Computed properties of Mn2Hg2S3Se (R3m)

Mn2Hg2S3Se was built from Cd2Hg2S3Se (R3m; itself made from CdS by substitution) by replacing Cd by Mn.

How was it computed?
The geometry is from PBE (420 eV cutoff) under symmetry constraints. Values from the machine-learned potential MACE-MPA-0 follow a separate relaxation.

Computing times, on virtual CPUs of a shared Intel Xeon (Granite Rapids) server
Method | k-points | One run
PBE | 10×10×10 | 2.4 min on 8 CPUs
MACE-MPA-0 | n/a | under 1 s on 1 CPU
One run is the wall time to compute the 8-atom cell from scratch, at fixed geometry with those k-points, plus any analysis of its bands, orbitals and charges, which differs between methods.

The density of states is a broadened average over interpolated bands, and can be 20% or more from the value at the Fermi level itself. The orbitals' densities at the program's own Fermi level add up to more than the PBE density of states. Two such values in three are over 10% too low, and some by half. The formation energy's elemental references include antiferromagnetic fcc Mn and the S8 molecule. Bulk Mn2Hg2S3Se was computed with parallel spins. At its relaxed geometry under PBE, the lower of two antiparallel starts ends about 100 meV per magnetic atom lower, so the moment, gap and stability given are not the ground state's.

Where are the atoms?
The crystal is trigonal (R3m). Its primitive cell in fractional coordinates:
a, b, c = 4.163, 4.163, 13.673 Å; α, β, γ = 98.76°, 98.76°, 60°
S 0.9388 0.9388 0.8164
S 0.1843 0.1843 0.5529
S 0.4423 0.4423 0.327
Se 0.6854 0.6854 0.0562
Mn 0.9976 0.9976 0.9929
Mn 0.5016 0.5016 0.5047
Hg 0.248 0.248 0.7441
Hg 0.7519 0.7519 0.2557

What does the calculation predict?
Property | PBE | MACE-MPA-0
Formation energy (eV/atom) | −0.315 | −0.331
Spin moment per atom (μB) | 1.25 | n/a
Volume per atom (Å³) | 25.25 | 25.56
Bulk modulus (GPa) | n/a | 43
Density of states at E_F (states/eV per atom) | 0.04 | n/a

It has no band gap in PBE, and the states at the Fermi level are mainly Mn d, Se p and S p.

What is known of its stability?
At 0 K, MACE-MPA-0 finds no imaginary vibration in a supercell of 32 atoms.